Relaxed structures: VCoCuAl

Films of VCoCuAl with (110) faces were cut to different thicknesses. Each has the bulk's composition, and bare surfaces. The in-plane lattice was held at the bulk's, and all atoms relaxed.

The (110) surface of VCoCuAl (P4mm), 3.9 Å film, spin-polarized, relaxed in PBE (VASP):
8
Lattice="6.5396 0 0 0 3.892 0 0 0 14.9512" pbc="T T F"
Al 1.5 0 6.285
V 5.195 0 6.572
Co 6.522 1.946 6.612
Cu 3.132 1.946 6.68
Cu 3.132 0 8.271
Co 6.522 0 8.339
V 5.195 1.946 8.379
Al 1.5 1.946 8.666

The (110) surface of VCoCuAl (P4mm), 5.9 Å film, spin-polarized, relaxed in PBE (VASP):
12
Lattice="6.5396 0 0 0 3.892 0 0 0 16.9025" pbc="T T F"
Al 1.487 0 6.261
Cu 3.173 1.946 6.553
Co 6.533 1.946 6.646
V 5.181 0 6.703
Co 0.103 0 8.451
Cu 3.123 0 8.451
Al 1.562 1.946 8.451
V 4.973 1.946 8.451
V 5.181 0 10.199
Cu 3.173 1.946 10.35
Co 6.533 1.946 10.257
Al 1.487 0 10.642

The (110) surface of VCoCuAl (P4mm), 7.8 Å film, spin-polarized, relaxed in PBE (VASP):
16
Lattice="6.5396 0 0 0 3.892 0 0 0 18.8537" pbc="T T F"
Al 1.464 0 6.284
Cu 3.236 1.946 6.538
V 5.189 0 6.718
Co 6.467 1.946 6.676
Cu 3.139 0 8.336
Al 1.585 1.946 8.411
Co 0.106 0 8.468
V 4.973 1.946 8.54
V 4.973 0 10.314
Al 1.585 0 10.443
Co 0.106 1.946 10.386
Cu 3.139 1.946 10.518
V 5.189 1.946 12.135
Co 6.467 0 12.177
Cu 3.236 0 12.315
Al 1.464 1.946 12.57
